Relaxed structures: SiSn

Hydrostatic pressure was applied to SiSn. The atoms and the lattice relaxed at each pressure.

SiSn (Imm2), relaxed in AM05 (VASP):
{"group": "Imm2", "cell": {"a": 4.252, "b": 7.357, "c": 7.329}, "sites": [["Si", "4d", 0, 0.161, 0.1788], ["Sn", "4d", 0, 0.1938, 0.8212]]}

SiSn (Imm2), at 1 GPa, relaxed in r2SCAN (VASP):
{"group": "Imm2", "cell": {"a": 4.229, "b": 7.313, "c": 7.277}, "sites": [["Si", "4d", 0, 0.1614, 0.1791], ["Sn", "4d", 0, 0.1944, 0.8209]]}

SiSn (Imm2), at 1 GPa, relaxed in PBEsol (Quantum ESPRESSO):
{"group": "Imm2", "cell": {"a": 4.216, "b": 7.277, "c": 7.249}, "sites": [["Si", "4d", 0, 0.1617, 0.1791], ["Sn", "4d", 0, 0.1943, 0.8209]]}

SiSn (Imm2), at 2 GPa, relaxed in r2SCAN (VASP):
{"group": "Imm2", "cell": {"a": 4.211, "b": 7.273, "c": 7.236}, "sites": [["Si", "4d", 0, 0.1616, 0.1793], ["Sn", "4d", 0, 0.1945, 0.8207]]}

SiSn (Imm2), at 2 GPa, relaxed in PBEsol (Quantum ESPRESSO):
{"group": "Imm2", "cell": {"a": 4.199, "b": 7.236, "c": 7.206}, "sites": [["Si", "4d", 0, 0.338, 0.1792], ["Sn", "4d", 0, 0.3055, 0.8208]]}

SiSn (Imm2), at 2 GPa, relaxed in AM05 (VASP):
{"group": "Imm2", "cell": {"a": 4.213, "b": 7.271, "c": 7.237}, "sites": [["Si", "4d", 0, 0.3386, 0.1792], ["Sn", "4d", 0, 0.306, 0.8208]]}

SiSn (Imm2), at 4 GPa, relaxed in r2SCAN (VASP):
{"group": "Imm2", "cell": {"a": 4.18, "b": 7.2, "c": 7.159}, "sites": [["Si", "4d", 0, 0.1619, 0.1796], ["Sn", "4d", 0, 0.1946, 0.8204]]}

SiSn (Imm2), at 4 GPa, relaxed in PBEsol (Quantum ESPRESSO):
{"group": "Imm2", "cell": {"a": 4.168, "b": 7.16, "c": 7.127}, "sites": [["Si", "4d", 0, 0.1624, 0.1796], ["Sn", "4d", 0, 0.1947, 0.8204]]}
